Trigonal SbCoNi2O6 from first principles

The starting structure is that of Ni3TeO6 (R3), with the Ni on one of its sites replaced by Co, and Te replaced by Sb.

Method
VASP relaxed the atoms and the lattice in PBE+U, with PBE PAW potentials (O, Co, Ni_pv, Sb), a 520 eV cutoff, Gaussian smearing of 0.05 eV, U = 3.32 eV on Co d, U = 6.2 eV on Ni d and 5×5×5 k-points along the computed cell's own vectors. r2SCAN was run once at that geometry, with no U, from the same starting spins. The spins are collinear and spin–orbit coupling is left out, so no moment has an orbital part. An atom's moment is the part within a sphere round it, so the atoms' moments needn't add up to the cell's. In a test, such moments on V to Ni lay typically 0.2 to 0.4 μB from measured ordered moments. In a test, a search of spin orders like the one below ended with antiparallel spins for three in four known antiferromagnets, and with parallel ones for seven in eight ferromagnets.

Computing times, on virtual CPUs of a shared Intel Xeon server
Method | k-points | Work | Runs | Total CPU time
PBE+U (VASP) | 5×5×5 | 1 cell of 10 atoms, relaxed | 17 | 5.4 h
r2SCAN (VASP) | 5×5×5 | 1 cell of 10 atoms, fixed geometry | 1 | 9.6 min
A total includes any relaxation, mostly from another method's geometry, and further runs for band edges, spin states, other properties or references, whose cells and meshes can differ.

The PBE+U formation energy is against the pure elements, each relaxed by the same method but with no U on Co or Ni. It includes the fitted corrections of Wang et al. (2021) that the Materials Project uses: −0.687 eV for each O, −1.638 eV for each Co and −2.541 eV for each Ni. In a test on known compounds, such values lay typically 0.05 eV per atom from measured enthalpies, and over 0.18 in one case of ten. It doesn't show whether the crystal is stable against other compounds.

Structure
The crystal is trigonal, R3 (No. 146, hexagonal axes), with a = 5.109 Å, c = 13.658 Å. These and the sites are of the conventional cell, and the computed one has 10 atoms.

Element | Site | Position | Spin moment in PBE+U (μB) | Spin moment in r2SCAN (μB)
O | 9b | 0.3040, 0.2902, 0.1159 | 0.01 | 0.02
O | 9b | 0.0385, 0.3491, 0.2804 | −0.01 | −0.02
Co | 3a | 0, 0, 0.2104 | 0.02 | 0.02
Ni | 3a | 0, 0, 0.0093 | 1.76 | 1.63
Ni | 3a | 0, 0, 0.5099 | −1.77 | −1.64
Sb | 3a | 0, 0, 0.7129 | 0.01 | −0.01

Results
Net spin moment of the 10-atom cell: PBE+U gives 0.00 μB, r2SCAN gives 0.00 μB
Formation energy: PBE+U gives −1.450 eV/atom
Volume: PBE+U gives 10.29 Å³ per atom

In PBE+U the state given has antiparallel spins that cancel, and a gap at the computed k-points. Its spins started with sizes of 1 μB on Ni. The crystal was first relaxed from a start with parallel spins, and two other patterns of signs were then tried at that geometry. The lower lay 9 meV per atom of Ni below the first state, so it was relaxed in its turn and is the one given. The first had parallel spins, with a net moment of 4.00 μB for this cell. So small a difference leaves the true order open. The same was done from high starting moments on Co and Ni, which ended 8 meV per atom higher, with up to 2.5 μB on Co or Ni. The relaxation kept the symmetry of the atoms and their starting spins. Any distortions of under 0.02 Å were then averaged out.